Relaxed structures: NbMo2S3Se3

In NbMo2S3Se3, every Nb atom was replaced by Ti, V or Ta. Each began in the structure of NbMo2S3Se3, and the atoms and the lattice relaxed within its symmetry.

NbMo2S3Se3 (P3m1), relaxed in optB88-vdW (SIESTA):
{"group": "P3m1", "cell": {"a": 3.334, "c": 18.929}, "sites": [["Mo", "1a", 0, 0, 0.9876], ["Mo", "1c", "2/3", "1/3", 0.6745], ["Nb", "1b", "1/3", "2/3", 0.341], ["S", "1a", 0, 0, 0.4232], ["S", "1b", "1/3", "2/3", 0.7544], ["S", "1c", "2/3", "1/3", 0.9077], ["Se", "1a", 0, 0, 0.2474], ["Se", "1b", "1/3", "2/3", 0.5838], ["Se", "1c", "2/3", "1/3", 0.0784]]}

TiMo2S3Se3 (P3m1), relaxed in optB88-vdW (SIESTA):
{"group": "P3m1", "cell": {"a": 3.333, "c": 18.914}, "sites": [["Mo", "1a", 0, 0, 0.9886], ["Mo", "1c", "2/3", "1/3", 0.6746], ["S", "1a", 0, 0, 0.4182], ["S", "1b", "1/3", "2/3", 0.7547], ["S", "1c", "2/3", "1/3", 0.9086], ["Se", "1a", 0, 0, 0.2492], ["Se", "1b", "1/3", "2/3", 0.5839], ["Se", "1c", "2/3", "1/3", 0.0795], ["Ti", "1b", "1/3", "2/3", 0.3406]]}

VMo2S3Se3 (P3m1), spin-polarized, relaxed in optB88-vdW (SIESTA):
{"group": "P3m1", "cell": {"a": 3.287, "c": 18.911}, "sites": [["Mo", "1a", 0, 0, 0.9895], ["Mo", "1c", "2/3", "1/3", 0.6724], ["S", "1a", 0, 0, 0.4173], ["S", "1b", "1/3", "2/3", 0.7534], ["S", "1c", "2/3", "1/3", 0.9085], ["Se", "1a", 0, 0, 0.2531], ["Se", "1b", "1/3", "2/3", 0.581], ["Se", "1c", "2/3", "1/3", 0.0811], ["V", "1b", "1/3", "2/3", 0.3417]]}

TaMo2S3Se3 (P3m1), relaxed in optB88-vdW (SIESTA):
{"group": "P3m1", "cell": {"a": 3.333, "c": 18.915}, "sites": [["Mo", "1a", 0, 0, 0.9887], ["Mo", "1c", "2/3", "1/3", 0.6742], ["S", "1a", 0, 0, 0.4219], ["S", "1b", "1/3", "2/3", 0.7543], ["S", "1c", "2/3", "1/3", 0.9087], ["Se", "1a", 0, 0, 0.2469], ["Se", "1b", "1/3", "2/3", 0.5835], ["Se", "1c", "2/3", "1/3", 0.0796], ["Ta", "1b", "1/3", "2/3", 0.3401]]}

VMo2S3Se3 (P3m1), held on the lattice of NbMo2S3Se3, spin-polarized, relaxed in PBE+D3(BJ) (GPAW):
{"group": "P3m1", "cell": {"a": 3.267, "c": 18.163}, "sites": [["Mo", "1a", 0, 0, 0.99], ["Mo", "1c", "2/3", "1/3", 0.6718], ["S", "1a", 0, 0, 0.4192], ["S", "1b", "1/3", "2/3", 0.7546], ["S", "1c", "2/3", "1/3", 0.9073], ["Se", "1a", 0, 0, 0.2514], ["Se", "1b", "1/3", "2/3", 0.5786], ["Se", "1c", "2/3", "1/3", 0.0835], ["V", "1b", "1/3", "2/3", 0.3416]]}

VMo2S3Se3 (P3m1), held on the lattice of NbMo2S3Se3, spin-polarized, relaxed in optB88-vdW (SIESTA):
{"group": "P3m1", "cell": {"a": 3.334, "c": 18.934}, "sites": [["Mo", "1a", 0, 0, 0.9894], ["Mo", "1c", "2/3", "1/3", 0.6724], ["S", "1a", 0, 0, 0.4168], ["S", "1b", "1/3", "2/3", 0.7525], ["S", "1c", "2/3", "1/3", 0.9093], ["Se", "1a", 0, 0, 0.2538], ["Se", "1b", "1/3", "2/3", 0.5817], ["Se", "1c", "2/3", "1/3", 0.0802], ["V", "1b", "1/3", "2/3", 0.3418]]}
